Computed properties of Ru3Zn (Imm2)

This crystal was derived from Rh3Zn (Imm2) by replacing Rh by Ru.

How was it computed?
We optimised the atoms and lattice with plane-wave PBEsol in VASP, keeping the symmetry. For comparison we relaxed it with the machine-learned potential MACE-MPA-0.

Computing times, on virtual CPUs of a shared Intel Xeon server
Method | k-points | One run
PBEsol (VASP) | 14×14×14 | not given
r2SCAN (VASP) | 14×14×14 | not given
rMS-RPBEl (VASP) | 14×14×14 | not given
MACE-MPA-0 | n/a | under 1 s on 1 CPU
PBEsol+DMFT (w2dynamics) | 12×12×12 | 12 min on 8 CPUs
One run is the wall time to compute the 4-atom cell from scratch, at fixed geometry with those k-points, plus any analysis of its bands, orbitals and charges, which differs between methods. DMFT's k-points and times are for primitive cells, which can have fewer atoms, and one run covers its bands and all the iterations of its loop.

The Fermi velocity is from interpolated bands, which at times puts it 10 to 20% too low. The density of states is a broadened average over interpolated bands, and can be 20% or more from the value at the Fermi level itself.

Where are the atoms?
The crystal is orthorhombic (Imm2). Its primitive cell in fractional coordinates:
a, b, c = 2.703, 4.597, 5.08 Å; α, β, γ = 63.1°, 105.43°, 90°
Zn 0.5 0.4777 0
Ru 0 0.9904 0
Ru 0.2624 0.0657 0.5248
Ru 0.7376 0.5905 0.4752

What does the calculation predict?
Property | Method and value
Formation energy (eV/atom) | PBEsol gives 0.136, MACE-MPA-0 gives 0.120
Volume per atom (Å³) | PBEsol gives 13.43, MACE-MPA-0 gives 13.97
Bulk modulus (GPa) | MACE-MPA-0 gives 210
Density of states at E_F (states/eV per atom) | PBEsol gives 1.00
Mean Fermi velocity (10⁵ m/s) | PBEsol gives 3.0

It has no band gap in PBEsol, and the states at the Fermi level are mainly Ru d. Dynamical mean-field theory (PBEsol+DMFT in w2dynamics; U = 4.7 eV and J = 0.62 eV on Ru d) describes the paramagnet at 600 K. Such results depend on U and J. The paramagnet is a Fermi liquid. It has a mass enhancement of 1.2 and no large unscreened d moment.

What is known of its stability?
At 0 K, MACE-MPA-0 finds no imaginary vibration in a supercell of 64 atoms. In PBEsol it is unstable against its elements.